Tetragonal Cs4LiFeBr8 from first principles

The starting structure is that of Cs2PtCl4 (Cmcm), with Cl replaced by Br and Pt replaced by equal parts of Li and Fe in one ordered arrangement.

GPAW relaxed the cell in PBEsol, with GPAW's PBE PAW data sets, plane waves to 550 eV, Gaussian smearing of 0.02 eV. A copy was also relaxed with the machine-learned potential PET-OMat-S.

Computing times, on virtual CPUs of a shared server
Method | k-points | One run
PBEsol (GPAW) | 3×3×3 | 3.3 min on 8 CPUs
PET-OMat-S | n/a | under 1 s on 1 CPU
One run is the wall time to compute the 14-atom cell from scratch, at fixed geometry with those k-points, plus any analysis of its bands, orbitals and charges, which differs between methods.

PBEsol often misses the gap of magnetic compounds like this one. The formation energy's elemental references include the Br2 molecule. The spins were started parallel, and another order may lie lower.

data_Cs4LiFeBr8
_symmetry_space_group_name_H-M 'P4/mmm'
_symmetry_Int_Tables_number 123
_cell_length_a 7.972
_cell_length_b 7.972
_cell_length_c 9.383
_cell_angle_alpha 90
_cell_angle_beta 90
_cell_angle_gamma 90
loop_
_atom_site_label
_atom_site_fract_x
_atom_site_fract_y
_atom_site_fract_z
Li1 0 0 0.5
Fe1 0 0 0
Br1 0.232 0.232 0.5
Br2 0.2078 0.2078 0
Cs1 0 0.5 0.2757

Cs has 4 Br at 3.52 Å; Li has 4 Br at 2.62 Å; Fe has 4 Br at 2.34 Å.

At 0 K, PET-OMat-S finds no imaginary vibration in a supercell of 56 atoms.

Property | PBEsol | PET-OMat-S
Formation energy (eV/atom) | −1.416 | −1.449
Spin moment per atom (μB) | 0.20 | n/a
Volume per atom (Å³) | 42.59 | 47.38
Bulk modulus (GPa) | n/a | 7

It has no band gap in PBEsol.